Relaxed structures: Cu2CdSiS4

In Cu2CdSiS4, one Si atom in 4 was replaced by Mn, Pt or Au. All runs used one cell of 32 atoms, in which the atoms and the lattice relaxed.

Mn substituting for Si in Cu2CdSiS4 (Pmn21), 1 in 4, spin-polarized, relaxed in r2SCAN:
32
Lattice="0 -6.4642 6.2825 0 6.456 6.274 -7.6233 -0.0041 6.2782" pbc="T T T"
Cd 0 -2.263 3.109
Cu -1.948 1.098 3.162
S -2.098 -1.058 4.009
S 0 1.891 4.137
Mn 0 -4.423 6.277
Cu -5.673 -1.113 6.316
Cu -1.862 -1.105 6.312
Si 0 2.079 6.279
Cd -3.88 2.2 6.309
S 0 4.157 6.823
S 0 -2.226 6.905
S -1.715 1.06 7.078
S -1.776 -5.505 7.215
S -5.847 0.955 7.211
S -3.782 -1.918 7.326
Cd 0 -2.209 9.409
Cu -5.675 1.094 9.44
Cu -1.916 1.136 9.364
Si -3.809 -2.066 9.478
Si -3.814 4.394 9.473
S -3.821 -4.144 10.042
S -3.802 2.316 10.038
S -5.525 -1.062 10.287
S -2.116 -1.02 10.283
S 0 1.872 10.28
S -5.507 5.44 10.278
Cu -5.761 -1.109 12.59
Cu -1.95 -1.117 12.594
Cd -3.743 2.196 12.588
S -5.908 1.056 13.356
S -3.841 -1.922 13.604
Cu -5.708 1.132 15.643

Mn substituting for Si in Cu2CdSiS4 (Pmn21), 1 in 4, spin-polarized, relaxed in PBEsol:
32
Lattice="0 -6.3942 6.2376 0 6.3746 6.2173 -7.5275 -0.0098 6.2274" pbc="T T T"
Cd 0 -2.248 3.073
Cu -1.927 1.084 3.138
S -2.05 -1.034 3.985
S 0 1.862 4.084
Mn 0 -4.386 6.231
Si 0 2.052 6.228
Cu -5.61 -1.094 6.257
Cu -1.833 -1.114 6.251
Cd -3.835 2.174 6.255
S 0 -2.265 6.834
S 0 4.133 6.771
S -1.707 1.016 7.035
S -1.704 -5.426 7.163
S -3.738 -1.886 7.247
S -5.823 0.959 7.153
Cd 0 -2.201 9.326
Cu -1.883 1.117 9.287
Si -3.76 -2.05 9.403
Cu -5.601 1.074 9.366
Si -3.768 4.335 9.393
S -3.776 -4.132 9.968
S -3.751 2.253 9.958
S -5.477 -1.044 10.213
S -2.066 -0.995 10.209
S 0 1.842 10.247
S -5.461 5.389 10.199
Cu -5.694 -1.124 12.478
Cu -1.917 -1.104 12.485
Cd -3.693 2.164 12.482
S -5.82 1.007 13.263
S -3.789 -1.896 13.475
Cu -5.644 1.107 15.515

Mn substituting for Si in Cu2CdSiS4 (Pmn21), 1 in 4, spin-polarized, relaxed in r2SCAN+rVV10:
32
Lattice="0 -6.4269 6.2638 0 6.4185 6.255 -7.5879 -0.0042 6.2594" pbc="T T T"
Cd 0 -2.245 3.095
Cu -1.939 1.095 3.154
S -2.084 -1.049 4.002
S 0 1.878 4.123
Mn 0 -4.398 6.255
Cu -5.648 -1.11 6.293
Cu -1.856 -1.102 6.289
Si 0 2.066 6.261
Cd -3.866 2.187 6.287
S 0 4.141 6.803
S 0 -2.216 6.886
S -1.712 1.05 7.059
S -1.761 -5.475 7.198
S -5.827 0.948 7.193
S -3.765 -1.903 7.302
Cu -1.91 1.13 9.332
Cd 0 -2.195 9.381
Si -3.791 -2.053 9.45
Cu -5.649 1.091 9.413
Si -3.797 4.37 9.446
S -3.803 -4.127 10.013
S -3.785 2.296 10.009
S -5.504 -1.053 10.261
S -2.102 -1.009 10.256
S 0 1.858 10.251
S -5.485 5.414 10.251
Cu -5.732 -1.106 12.549
Cd -3.722 2.183 12.547
Cu -1.94 -1.114 12.552
S -5.875 1.046 13.318
S -3.822 -1.907 13.562
Cu -5.678 1.125 15.592

Mn substituting for Si in Cu2CdSiS4 (Pmn21), 1 in 4, spin-polarized, relaxed in HSE06:
32
Lattice="0 -6.5083 6.3327 0 6.5024 6.3264 -7.6629 -0.003 6.3295" pbc="T T T"
Cd 0 -2.288 3.125
Cu -1.952 1.108 3.184
S -2.106 -1.083 4.026
S 0 1.92 4.19
Mn 0 -4.465 6.29
Si 0 2.092 6.328
Cu -5.695 -1.105 6.375
Cu -1.855 -1.126 6.369
Cd -3.873 2.241 6.365
S 0 4.161 6.887
S 0 -2.273 7.011
S -1.716 1.074 7.106
S -1.815 -5.516 7.265
S -5.848 0.989 7.262
S -3.809 -1.936 7.413
Cu -1.945 1.141 9.43
Cd 0 -2.234 9.522
Cu -5.711 1.105 9.514
Si -3.836 -2.081 9.562
Si -3.826 4.424 9.559
S -3.841 -4.142 10.144
S -3.822 2.363 10.141
S -2.137 -1.043 10.349
S 0 1.894 10.329
S -5.526 5.462 10.346
S -5.557 -1.086 10.355
Cu -5.808 -1.129 12.698
Cu -1.968 -1.108 12.704
Cd -3.79 2.238 12.694
S -5.947 1.071 13.435
S -3.854 -1.939 13.742
Cu -5.718 1.138 15.76

Pt substituting for Si in Cu2CdSiS4 (Pmn21), 1 in 4, relaxed in r2SCAN:
32
Lattice="0 -6.3219 6.2115 0 6.4855 6.38 -7.6339 0.0818 6.2958" pbc="T T T"
Cd 0 -2.348 3.089
Cu -1.898 1.145 3.109
S -2.045 -1.035 3.972
S 0 1.923 4.187
Pt 0 -3.993 6.073
Cu -1.801 -1.087 6.28
Si 0 2.128 6.322
Cd -3.882 2.303 6.342
Cu -5.68 -0.935 6.393
S 0 4.204 6.894
S -1.686 -5.264 7.097
S -1.736 1.11 7.075
S 0 -2.02 7.205
S -5.948 1.14 7.181
S -3.797 -1.765 7.331
Cu -1.95 1.2 9.343
Cu -5.736 1.227 9.404
Si -3.845 -1.945 9.48
Si -3.789 4.459 9.564
Cd 0 -1.951 9.683
S -3.818 -4.024 9.995
S -3.816 2.38 10.08
S -5.589 -0.953 10.268
S 0 1.757 10.272
S -2.215 -0.882 10.363
S -5.419 5.522 10.448
Cu -5.833 -1.005 12.576
Cd -3.752 2.385 12.638
Cu -1.954 -0.854 12.689
S -5.898 1.192 13.371
S -3.837 -1.683 13.627
Cu -5.684 1.282 15.639

Pt substituting for Si in Cu2CdSiS4 (Pmn21), 1 in 4, relaxed in PBEsol:
32
Lattice="0 -6.2688 6.1684 0 6.4243 6.3289 -7.5639 0.0778 6.2487" pbc="T T T"
Cd 0 -2.314 3.08
Cu -1.887 1.131 3.101
S -2.02 -1.007 3.96
S 0 1.892 4.139
Pt 0 -3.989 6.01
Cu -1.802 -1.07 6.238
Cu -5.638 -0.942 6.339
Si 0 2.115 6.28
Cd -3.852 2.285 6.292
S 0 4.196 6.858
S -1.737 1.086 7.03
S -1.675 -5.226 7.059
S 0 -2.013 7.115
S -5.888 1.12 7.14
S -3.76 -1.745 7.258
Cu -5.676 1.209 9.35
Cu -1.947 1.182 9.272
Si -3.804 -1.931 9.413
Si -3.76 4.416 9.493
Cd 0 -1.963 9.574
S -3.78 -4.017 9.928
S -3.784 2.33 10.008
S -5.544 -0.93 10.209
S 0 1.738 10.169
S -2.163 -0.865 10.298
S -5.401 5.481 10.378
Cu -5.761 -0.992 12.486
Cd -3.712 2.362 12.541
Cu -1.926 -0.864 12.587
S -5.827 1.163 13.279
S -3.803 -1.667 13.506
Cu -5.617 1.26 15.52

Pt substituting for Si in Cu2CdSiS4 (Pmn21), 1 in 4, relaxed in r2SCAN+rVV10:
32
Lattice="0 -6.2785 6.1819 0 6.4506 6.3594 -7.6056 0.0861 6.2706" pbc="T T T"
Cd 0 -2.351 3.068
Cu -1.889 1.142 3.093
S -2.027 -1.029 3.95
S 0 1.91 4.164
Pt 0 -3.925 6.059
Cu -1.791 -1.091 6.239
Si 0 2.115 6.295
Cd -3.867 2.295 6.315
Cu -5.665 -0.928 6.364
S 0 4.188 6.867
S -1.734 1.102 7.048
S -1.673 -5.223 7.059
S -5.932 1.142 7.148
S 0 -1.976 7.208
S -3.782 -1.743 7.295
Cu -1.942 1.207 9.302
Si -3.833 -1.93 9.438
Cu -5.716 1.228 9.363
Si -3.773 4.434 9.527
Cd 0 -1.914 9.68
S -3.802 -4.005 9.95
S -3.804 2.36 10.039
S -5.579 -0.943 10.221
S -2.216 -0.863 10.327
S 0 1.738 10.252
S -5.39 5.502 10.416
Cu -5.815 -1.005 12.51
Cu -1.941 -0.842 12.635
Cd -3.738 2.381 12.586
S -5.872 1.188 13.319
S -3.823 -1.657 13.566
Cu -5.663 1.293 15.573

Pt substituting for Si in Cu2CdSiS4 (Pmn21), 1 in 4, relaxed in HSE06:
32
Lattice="0 -6.3637 6.2315 0 6.5432 6.4156 -7.6606 0.0897 6.3235" pbc="T T T"
Cd 0 -2.41 3.087
Cu -1.896 1.162 3.114
S -2.044 -1.068 3.954
S 0 1.965 4.225
Pt 0 -3.973 6.135
Cu -1.795 -1.108 6.291
Cu -5.708 -0.93 6.406
Si 0 2.145 6.354
Cd -3.857 2.35 6.375
S 0 4.21 6.941
S -1.68 -5.258 7.077
S -1.73 1.127 7.101
S -5.98 1.195 7.169
S 0 -2.043 7.292
S -3.817 -1.782 7.372
Cu -1.961 1.233 9.393
Cu -5.764 1.252 9.437
Si -3.862 -1.957 9.514
Si -3.799 4.496 9.606
Cd 0 -1.953 9.783
S -3.825 -4.021 10.048
S -3.836 2.432 10.14
S -5.617 -0.978 10.277
S -2.236 -0.889 10.383
S 0 1.773 10.385
S -5.425 5.564 10.475
Cu -5.865 -1.018 12.615
Cu -1.952 -0.84 12.73
Cd -3.804 2.44 12.698
S -5.931 1.216 13.425
S -3.843 -1.692 13.695
Cu -5.7 1.323 15.716

Au substituting for Si in Cu2CdSiS4 (Pmn21), 1 in 4, relaxed in r2SCAN:
32
Lattice="0 -6.5152 6.3504 0 6.4641 6.2978 -7.5952 -0.0255 6.3241" pbc="T T T"
Cd 0 -2.179 3.081
Cu -1.94 1.094 3.217
S -2.1 -1.071 4.08
S 0 1.887 4.171
Au 0 -4.546 6.147
Si 0 2.063 6.317
Cu -5.628 -1.155 6.393
Cu -1.839 -1.12 6.397
Cd -3.941 2.178 6.361
S 0 4.15 6.816
S 0 -2.222 6.98
S -1.735 1.052 7.096
S -5.805 0.862 7.342
S -1.79 -5.628 7.368
S -3.755 -1.972 7.413
Cu -1.948 1.098 9.39
Cd 0 -2.266 9.469
Cu -5.655 1.068 9.541
Si -3.806 4.391 9.549
Si -3.789 -2.098 9.575
S 0 1.92 10.118
S -3.786 2.311 10.132
S -3.809 -4.179 10.158
S -5.496 -1.097 10.404
S -2.101 -1.044 10.379
S -5.494 5.446 10.352
Cu -1.968 -1.18 12.717
Cu -5.756 -1.146 12.721
Cd -3.654 2.152 12.685
S -5.861 1.027 13.42
S -3.84 -1.997 13.737
Cu -5.647 1.072 15.715

Au substituting for Si in Cu2CdSiS4 (Pmn21), 1 in 4, relaxed in PBEsol:
32
Lattice="0 -6.4591 6.2881 0 6.4151 6.2428 -7.5289 -0.022 6.2655" pbc="T T T"
Cd 0 -2.183 3.049
Cu -1.929 1.078 3.198
S -2.061 -1.052 4.047
S 0 1.876 4.105
Au 0 -4.474 6.14
Cu -5.584 -1.15 6.314
Cu -1.838 -1.105 6.326
Si 0 2.054 6.259
Cd -3.9 2.166 6.3
S 0 4.15 6.757
S 0 -2.18 6.914
S -1.733 1.034 7.046
S -1.784 -5.587 7.295
S -3.722 -1.945 7.312
S -5.745 0.85 7.273
Cu -1.93 1.092 9.308
Cd 0 -2.233 9.386
Si -3.756 -2.08 9.482
Cu -5.6 1.056 9.464
Si -3.773 4.358 9.459
S -3.753 2.269 10.038
S -3.776 -4.168 10.06
S 0 1.898 10.055
S -5.468 -1.074 10.312
S -2.069 -1.01 10.287
S -5.46 5.428 10.264
Cu -1.945 -1.172 12.58
Cu -5.69 -1.127 12.592
Cd -3.629 2.144 12.566
S -5.796 1.012 13.311
S -3.807 -1.967 13.578
Cu -5.599 1.07 15.574

Au substituting for Si in Cu2CdSiS4 (Pmn21), 1 in 4, relaxed in r2SCAN+rVV10:
32
Lattice="0 -6.4724 6.3291 0 6.4286 6.2838 -7.5566 -0.0219 6.3064" pbc="T T T"
Cd 0 -2.152 3.064
Cu -1.93 1.091 3.214
S -2.084 -1.06 4.077
S 0 1.876 4.162
Au 0 -4.52 6.109
Si 0 2.054 6.304
Cd -3.93 2.17 6.342
Cu -5.6 -1.143 6.367
Cu -1.833 -1.115 6.376
S 0 4.138 6.798
S 0 -2.211 6.962
S -1.734 1.047 7.078
S -5.784 0.861 7.329
S -1.773 -5.59 7.352
S -3.738 -1.952 7.391
Cd 0 -2.247 9.442
Cu -1.945 1.091 9.358
Si -3.77 -2.079 9.549
Cu -5.626 1.069 9.52
Si -3.787 4.371 9.526
S -3.79 -4.155 10.131
S 0 1.913 10.078
S -3.767 2.295 10.108
S -5.471 5.425 10.332
S -5.472 -1.082 10.383
S -2.085 -1.026 10.354
Cd -3.627 2.148 12.648
Cu -1.957 -1.165 12.673
Cu -5.724 -1.137 12.683
S -5.822 1.025 13.384
S -3.818 -1.974 13.698
Cu -5.611 1.069 15.665

Au substituting for Si in Cu2CdSiS4 (Pmn21), 1 in 4, relaxed in HSE06:
32
Lattice="0 -6.5659 6.3989 0 6.4964 6.3274 -7.6162 -0.0347 6.3631" pbc="T T T"
Cd 0 -2.176 3.092
Cu -1.94 1.116 3.231
S -2.11 -1.088 4.083
S 0 1.909 4.222
Au 0 -4.623 6.159
Cu -5.641 -1.16 6.437
Cu -1.826 -1.153 6.432
Si 0 2.067 6.359
Cd -3.925 2.193 6.41
S 0 4.143 6.866
S 0 -2.308 7.034
S -1.727 1.046 7.128
S -1.773 -5.642 7.407
S -5.843 0.889 7.372
S -3.772 -2.006 7.484
Cd 0 -2.318 9.538
Cu -1.96 1.088 9.454
Si -3.804 -2.128 9.638
Cu -5.676 1.081 9.594
Si -3.813 4.403 9.603
S -3.824 -4.192 10.247
S 0 1.964 10.18
S -3.793 2.339 10.211
S -5.506 -1.123 10.446
S -2.105 -1.09 10.424
S -5.511 5.441 10.389
Cu -5.791 -1.188 12.795
Cu -1.975 -1.195 12.8
Cd -3.691 2.158 12.773
S -5.89 1.011 13.491
S -3.844 -2.041 13.848
Cu -5.657 1.053 15.817
